Computed properties of La2Ni3Au4 (Fmmm)

La2Ni3Au4 was derived from La2Pt3Pd4 (Fmmm) by replacing Pt by Ni, then replacing Pd by Au.

Our DFT code relaxed the cell in r2SCAN, with our DFT code's soft PAW datasets, plane waves to 500 eV, Gaussian smearing of 0.1 eV. A copy was also relaxed with the hybrid HSE06 (our DFT code), PBEsol (our DFT code) and the machine-learned potential MACE-MPA-0.

Computing times, on virtual CPUs of a shared AMD EPYC server
Method | k-points | One run
r2SCAN (our DFT code) | 8×8×8 | 1.8 min on 1 CPU
r2SCAN (VASP) | 8×8×8 | not given
PBEsol (our DFT code) | 8×8×8 | 84 s on 1 CPU
MS-PBEl (VASP) | 8×8×8 | not given
r2SCAN (our DFT code, second run) | 8×8×8 | 73 s on 1 CPU
HSE06 (our DFT code) | 8×8×8 | 59 s on 16 CPUs
MACE-MPA-0 | n/a | under 1 s on 1 CPU
One run is the wall time to compute the 9-atom cell from scratch, at fixed geometry with those k-points, plus any analysis of its bands, orbitals and charges, which differs between methods.

A machine-learned potential finds that this structure, once disturbed, distorts and gains at least 13 meV per atom. The properties listed below are for a state with no moment on Ni. HSE06 tends to make a metal's bands too wide and its moments too large, so a GGA is often nearer to measurement. The density of states is a broadened average over interpolated bands, and can be 20% or more from the value at the Fermi level itself.

The crystal is orthorhombic (Fmmm). Its primitive cell in POSCAR format:
La2Ni3Au4
1.0
0 4.5743 6.7718
2.6701 0 6.7718
2.6701 4.5743 0
Au La Ni
4 2 3
Direct
0.3264 0.9978 0.0022
0.6736 0.0022 0.9978
0.9978 0.3264 0.6736
0.0022 0.6736 0.3264
0.3719 0.3719 0.6281
0.6281 0.6281 0.3719
0 0 0
0 0 0.5
0.5 0.5 0

Formation energy (eV/atom): r2SCAN gives −0.506, HSE06 gives −0.483, PBEsol gives −0.504, MACE-MPA-0 gives −0.508
Volume per atom (Å³): r2SCAN gives 18.38, HSE06 gives 18.35, PBEsol gives 17.75, MACE-MPA-0 gives 18.75
Density of states within 0.4 eV of E_F (states/eV per atom): r2SCAN gives 0.53, HSE06 gives 0.38, PBEsol gives 0.54

It has no band gap in r2SCAN. It has none in HSE06 either.

At 0 K, MACE-MPA-0 finds it unstable against strain.